Crystal record: PtNi2IrGe2Si2 (Pm)

This crystal was built from PtNi3Ge2Si2 (Pm; itself made from NiGe by substitution) by replacing 33.3% of the Ni by Co in an ordered pattern, then replacing Co by Ir.

Method
The geometry is from PBEsol (VASP, 500 eV cutoff) under symmetry constraints. Values from the machine-learned potential PET-OMat-S follow a separate relaxation.

Computing times, on virtual CPUs of a shared server
Method | k-points | Work | Runs | Total CPU time
PBEsol (VASP) | 7×11×6 | 4 cells of 8 atoms, relaxed | 30 | 1.8 h
rSCAN (VASP) | 7×11×6 | 4 cells of 8 atoms, relaxed | 19 | 6.3 h
PET-OMat-S | n/a | 4 cells of 8 atoms, relaxed, some with phonons and elastic constants | 209 | 0.8 min
This crystal was computed as one of a series. A total includes any relaxation, mostly from another method's geometry, and further runs for band edges, spin states, other properties or references, whose cells and meshes can differ.

The properties listed below are for a state with no moment on Ni. The density of states is a broadened average over interpolated bands, and can be 20% or more from the value at the Fermi level itself.

Structure
The crystal is monoclinic (Pm). Its primitive cell in POSCAR format:
PtNi2IrGe2Si2
1.0
-0.0348 5.4094 0
0 0 -3.4499
-5.936 -0.0214 0
Si Ir Ni Ge Pt
2 1 2 2 1
Direct
0.6811 0 0.0965
0.1906 0 0.4014
0.4975 0 0.6802
0.4939 0.5 0.3001
0.9967 0.5 0.2016
0.3271 0.5 0.935
0.8152 0.5 0.5637
0.9979 0 0.8214

Stability
At 0 K, PET-OMat-S finds a vibration that is very soft or unstable.

Properties
Property | PBEsol | PET-OMat-S
Formation energy (eV/atom) | −0.505 | −0.422
Volume per atom (Å³) | 13.85 | 14.32
Bulk modulus (GPa) | n/a | 160
Density of states at E_F (states/eV per atom) | 0.26 | n/a

It has no band gap in PBEsol.